Relaxed structures: Ge3As4

In Ge3As4, every Ge atom was replaced by Si or Sn. Each began in the structure of Ge3As4, and the atoms and the lattice relaxed within its symmetry.

Ge3As4 (P-43m), relaxed in LDA (GPAW):
{"group": "P-43m", "cell": {"a": 5.372}, "sites": [["As", "4e", 0.2856, 0.2856, 0.7144], ["Ge", "3d", 0, 0, 0.5]]}

Ge3As4 (P-43m), relaxed in PBE (VASP):
{"group": "P-43m", "cell": {"a": 5.53}, "sites": [["As", "4e", 0.2819, 0.2819, 0.7181], ["Ge", "3d", 0, 0, 0.5]]}

Ge3As4 (P-43m), relaxed in r2SCAN+SOC (VASP):
{"group": "P-43m", "cell": {"a": 5.465}, "sites": [["As", "4e", 0.2796, 0.2796, 0.7204], ["Ge", "3d", 0, 0, 0.5]]}

Ge3As4 (P-43m), relaxed in PBEsol (SIESTA):
{"group": "P-43m", "cell": {"a": 5.463}, "sites": [["As", "4e", 0.2851, 0.2851, 0.7149], ["Ge", "3d", 0, 0, 0.5]]}

Si3As4 (P-43m), relaxed in LDA (GPAW):
{"group": "P-43m", "cell": {"a": 5.254}, "sites": [["As", "4e", 0.2817, 0.2817, 0.7183], ["Si", "3d", 0, 0, 0.5]]}

Si3As4 (P-43m), relaxed in r2SCAN+SOC (VASP):
{"group": "P-43m", "cell": {"a": 5.327}, "sites": [["As", "4e", 0.2763, 0.2763, 0.7237], ["Si", "3d", 0, 0, 0.5]]}

Sn3As4 (P-43m), relaxed in LDA (GPAW):
{"group": "P-43m", "cell": {"a": 5.681}, "sites": [["As", "4e", 0.292, 0.292, 0.708], ["Sn", "3d", 0, 0, 0.5]]}

Sn3As4 (P-43m), relaxed in r2SCAN+SOC (VASP):
{"group": "P-43m", "cell": {"a": 5.814}, "sites": [["As", "4e", 0.2842, 0.2842, 0.7158], ["Sn", "3d", 0, 0, 0.5]]}

Sn3As4 (P-43m), relaxed in PBEsol (SIESTA):
{"group": "P-43m", "cell": {"a": 5.771}, "sites": [["As", "4e", 0.2922, 0.2922, 0.7078], ["Sn", "3d", 0, 0, 0.5]]}

Si3As4 (P-43m), held on the lattice of Ge3As4, relaxed in LDA (GPAW):
{"group": "P-43m", "cell": {"a": 5.372}, "sites": [["As", "4e", 0.2779, 0.2779, 0.7221], ["Si", "3d", 0, 0, 0.5]]}

Si3As4 (P-43m), held on the lattice of Ge3As4, relaxed in r2SCAN+SOC (VASP):
{"group": "P-43m", "cell": {"a": 5.465}, "sites": [["As", "4e", 0.2724, 0.2724, 0.7276], ["Si", "3d", 0, 0, 0.5]]}
